Relaxed structures: NbCo3NiAg

The Ni and Co atoms of NbCo3NiAg were arranged in different patterns on the sites that they share. All patterns used one cell of 12 atoms with 8 of these sites, and the atoms and the lattice relaxed.

NbCo3NiAg (Cc), spin-polarized, relaxed in r2SCAN (doubtful):
{"group": "Cc", "cell": {"a": 8.217, "b": 4.844, "c": 8.189, "beta": 110.0}, "sites": [["Ag", "4a", 0.3763, 0.2547, 0.8776], ["Co", "4a", 0.064, 0.2569, 0.9441], ["Co", "4a", 0.0652, 0.496, 0.1917], ["Co", "4a", 0.3124, 0.2489, 0.1914], ["Nb", "4a", 0.2523, 0.2404, 0.4997], ["Ni", "4a", 0.0618, 0.0053, 0.6917]]}

NbCo3NiAg (Cm), Cm order with 42% unlike pairs, spin-polarized, relaxed in r2SCAN (doubtful):
{"group": "Cm", "cell": {"a": 8.294, "b": 4.716, "c": 8.285, "beta": 109.02}, "sites": [["Ag", "2a", 0.1248, 0.5, 0.8788], ["Ag", "2a", 0.1273, 0, 0.3797], ["Co", "2a", 0.0631, 0.5, 0.1906], ["Co", "2a", 0.312, 0, 0.9384], ["Co", "4b", 0.3137, 0.2546, 0.6933], ["Co", "4b", 0.316, 0.2485, 0.1888], ["Nb", "2a", 0.0002, 0.5, 0.5096], ["Nb", "2a", 0.4994, 0.5, 0.0022], ["Ni", "2a", 0.064, 0, 0.6886], ["Ni", "2a", 0.314, 0.5, 0.4403]]}

NbCo3NiAg (Cm), Cm order with 33% unlike pairs, spin-polarized, relaxed in PBEsol:
{"group": "Cm", "cell": {"a": 8.132, "b": 4.697, "c": 8.139, "beta": 109.91}, "sites": [["Ag", "2a", 0.3722, 0, 0.1208], ["Ag", "2a", 0.3752, 0.5, 0.6227], ["Co", "2a", 0.1839, 0.5, 0.0598], ["Co", "2a", 0.1887, 0, 0.5577], ["Co", "2a", 0.4362, 0.5, 0.3088], ["Co", "2a", 0.437, 0, 0.8094], ["Co", "4b", 0.1864, 0.2506, 0.3083], ["Nb", "2a", 0.4977, 0, 0.4958], ["Nb", "2a", 0.4978, 0.5, 0.9995], ["Ni", "4b", 0.1873, 0.25, 0.8083]]}

NbCo3NiAg (Cm), Cm order with 33% unlike pairs, spin-polarized, relaxed in r2SCAN (doubtful):
{"group": "Cm", "cell": {"a": 8.265, "b": 4.785, "c": 8.26, "beta": 110.49}, "sites": [["Ag", "2a", 0.3722, 0, 0.1227], ["Ag", "2a", 0.3751, 0.5, 0.6223], ["Co", "2a", 0.1823, 0.5, 0.056], ["Co", "2a", 0.1864, 0, 0.5559], ["Co", "2a", 0.4354, 0.5, 0.3092], ["Co", "2a", 0.4402, 0, 0.8119], ["Co", "4b", 0.1857, 0.2487, 0.3075], ["Nb", "2a", 0.495, 0.5, 0.9929], ["Nb", "2a", 0.4991, 0, 0.5059], ["Ni", "4b", 0.1895, 0.2499, 0.8079]]}
